Relaxed structures: PtO2

A uniaxial stress strained PtO2 along [001]. Positive strain is tensile. The atoms and the rest of the lattice relaxed, so that the only stress is the imposed one.

PtO2 (Pnnm), relaxed in HSE06 (VASP):
{"group": "Pnnm", "cell": {"a": 4.495, "b": 4.531, "c": 3.123}, "sites": [["O", "4g", 0.2314, 0.8492, 0.5], ["Pt", "2a", 0, 0, 0]]}

PtO2 (Pnnm), relaxed in SG4 (VASP):
{"group": "Pnnm", "cell": {"a": 4.461, "b": 4.55, "c": 3.147}, "sites": [["O", "4g", 0.1368, 0.7592, 0.5], ["Pt", "2a", 0, 0, 0]]}

PtO2 (Pnnm), relaxed in AM05 (ABINIT):
{"group": "Pnnm", "cell": {"a": 4.491, "b": 4.57, "c": 3.159}, "sites": [["O", "4g", 0.1369, 0.7589, 0.5], ["Pt", "2a", 0, 0, 0]]}

PtO2 (Pnnm), -1.5% uniaxial strain along [001], relaxed in HSE06 (VASP):
{"group": "Pnnm", "cell": {"a": 4.513, "b": 4.557, "c": 3.076}, "sites": [["O", "4g", 0.2349, 0.8494, 0.5], ["Pt", "2a", 0, 0, 0]]}

PtO2 (Pnnm), -1.5% uniaxial strain along [001], relaxed in PBEsol (Quantum ESPRESSO):
{"group": "Pnnm", "cell": {"a": 4.488, "b": 4.562, "c": 3.098}, "sites": [["O", "4g", 0.1369, 0.756, 0.5], ["Pt", "2a", 0, 0, 0]]}

PtO2 (Pnnm), -1.5% uniaxial strain along [001], relaxed in r2SCAN (VASP):
{"group": "Pnnm", "cell": {"a": 4.537, "b": 4.567, "c": 3.11}, "sites": [["O", "4g", 0.1407, 0.7581, 0.5], ["Pt", "2a", 0, 0, 0]]}

PtO2 (Pnnm), -1.5% uniaxial strain along [001], relaxed in SG4 (VASP):
{"group": "Pnnm", "cell": {"a": 4.486, "b": 4.571, "c": 3.1}, "sites": [["O", "4g", 0.1369, 0.7562, 0.5], ["Pt", "2a", 0, 0, 0]]}

PtO2 (Pnnm), -1.5% uniaxial strain along [001], relaxed in AM05 (ABINIT):
{"group": "Pnnm", "cell": {"a": 4.518, "b": 4.589, "c": 3.111}, "sites": [["O", "4g", 0.1371, 0.7558, 0.5], ["Pt", "2a", 0, 0, 0]]}

PtO2 (Pnnm), -1.5% uniaxial strain along [001], relaxed in WC (SIESTA):
{"group": "Pnnm", "cell": {"a": 4.462, "b": 4.578, "c": 3.112}, "sites": [["O", "4g", 0.1319, 0.7529, 0.5], ["Pt", "2a", 0, 0, 0]]}

PtO2 (Pnnm), -3% uniaxial strain along [001], relaxed in HSE06 (VASP):
{"group": "Pnnm", "cell": {"a": 4.532, "b": 4.582, "c": 3.029}, "sites": [["O", "4g", 0.2385, 0.8495, 0.5], ["Pt", "2a", 0, 0, 0]]}

PtO2 (Pnnm), -3% uniaxial strain along [001], relaxed in PBEsol (Quantum ESPRESSO):
{"group": "Pnnm", "cell": {"a": 4.514, "b": 4.584, "c": 3.051}, "sites": [["O", "4g", 0.1371, 0.7529, 0.5], ["Pt", "2a", 0, 0, 0]]}

PtO2 (Pnnm), -3% uniaxial strain along [001], relaxed in r2SCAN (VASP):
{"group": "Pnnm", "cell": {"a": 4.562, "b": 4.589, "c": 3.062}, "sites": [["O", "4g", 0.1408, 0.7549, 0.5], ["Pt", "2a", 0, 0, 0]]}

PtO2 (Pnnm), -3% uniaxial strain along [001], relaxed in SG4 (VASP):
{"group": "Pnnm", "cell": {"a": 4.512, "b": 4.593, "c": 3.052}, "sites": [["O", "4g", 0.1371, 0.7531, 0.5], ["Pt", "2a", 0, 0, 0]]}

PtO2 (Pnnm), -3% uniaxial strain along [001], relaxed in AM05 (ABINIT):
{"group": "Pnnm", "cell": {"a": 4.545, "b": 4.61, "c": 3.063}, "sites": [["O", "4g", 0.1373, 0.7526, 0.5], ["Pt", "2a", 0, 0, 0]]}

PtO2 (Pnnm), -3% uniaxial strain along [001], relaxed in WC (SIESTA):
{"group": "Pnnm", "cell": {"a": 4.484, "b": 4.602, "c": 3.065}, "sites": [["O", "4g", 0.1319, 0.7498, 0.5], ["Pt", "2a", 0, 0, 0]]}

PtO2 (Pnnm), -4.5% uniaxial strain along [001], relaxed in HSE06 (VASP):
{"group": "Pnnm", "cell": {"a": 4.552, "b": 4.609, "c": 2.982}, "sites": [["O", "4g", 0.2421, 0.8495, 0.5], ["Pt", "2a", 0, 0, 0]]}

PtO2 (Pnnm), -4.5% uniaxial strain along [001], relaxed in PBEsol (Quantum ESPRESSO):
{"group": "Pnnm", "cell": {"a": 4.541, "b": 4.607, "c": 3.004}, "sites": [["O", "4g", 0.1374, 0.7497, 0.5], ["Pt", "2a", 0, 0, 0]]}

PtO2 (Pnnm), -4.5% uniaxial strain along [001], relaxed in r2SCAN (VASP):
{"group": "Pnnm", "cell": {"a": 4.589, "b": 4.611, "c": 3.015}, "sites": [["O", "4g", 0.1411, 0.7517, 0.5], ["Pt", "2a", 0, 0, 0]]}

PtO2 (Pnnm), -4.5% uniaxial strain along [001], relaxed in SG4 (VASP):
{"group": "Pnnm", "cell": {"a": 4.539, "b": 4.617, "c": 3.005}, "sites": [["O", "4g", 0.1374, 0.7498, 0.5], ["Pt", "2a", 0, 0, 0]]}

PtO2 (Pnnm), -4.5% uniaxial strain along [001], relaxed in AM05 (ABINIT):
{"group": "Pnnm", "cell": {"a": 4.572, "b": 4.634, "c": 3.016}, "sites": [["O", "4g", 0.1376, 0.7495, 0.5], ["Pt", "2a", 0, 0, 0]]}

PtO2 (Pnnm), -4.5% uniaxial strain along [001], relaxed in WC (SIESTA):
{"group": "Pnnm", "cell": {"a": 4.511, "b": 4.625, "c": 3.018}, "sites": [["O", "4g", 0.1322, 0.7467, 0.5], ["Pt", "2a", 0, 0, 0]]}

PtO2 (Pnnm), -4.5% uniaxial strain along [001], other dimensions held, relaxed in HSE06 (VASP):
{"group": "Pnnm", "cell": {"a": 4.497, "b": 4.531, "c": 2.982}, "sites": [["O", "4g", 0.2453, 0.8547, 0.5], ["Pt", "2a", 0, 0, 0]]}

PtO2 (Pnnm), -4.5% uniaxial strain along [001], other dimensions held, relaxed in PBEsol (Quantum ESPRESSO):
{"group": "Pnnm", "cell": {"a": 4.463, "b": 4.542, "c": 3.004}, "sites": [["O", "4g", 0.133, 0.7475, 0.5], ["Pt", "2a", 0, 0, 0]]}

PtO2 (Pnnm), -4.5% uniaxial strain along [001], other dimensions held, relaxed in r2SCAN (VASP):
{"group": "Pnnm", "cell": {"a": 4.512, "b": 4.547, "c": 3.015}, "sites": [["O", "4g", 0.1368, 0.7494, 0.5], ["Pt", "2a", 0, 0, 0]]}

PtO2 (Pnnm), -4.5% uniaxial strain along [001], other dimensions held, relaxed in SG4 (VASP):
{"group": "Pnnm", "cell": {"a": 4.46, "b": 4.551, "c": 3.005}, "sites": [["O", "4g", 0.1328, 0.7475, 0.5], ["Pt", "2a", 0, 0, 0]]}

PtO2 (Pnnm), -4.5% uniaxial strain along [001], other dimensions held, relaxed in AM05 (ABINIT):
{"group": "Pnnm", "cell": {"a": 4.489, "b": 4.572, "c": 3.016}, "sites": [["O", "4g", 0.1328, 0.7471, 0.5], ["Pt", "2a", 0, 0, 0]]}

PtO2 (Pnnm), -4.5% uniaxial strain along [001], other dimensions held, relaxed in WC (SIESTA):
{"group": "Pnnm", "cell": {"a": 4.44, "b": 4.557, "c": 3.018}, "sites": [["O", "4g", 0.1284, 0.745, 0.5], ["Pt", "2a", 0, 0, 0]]}
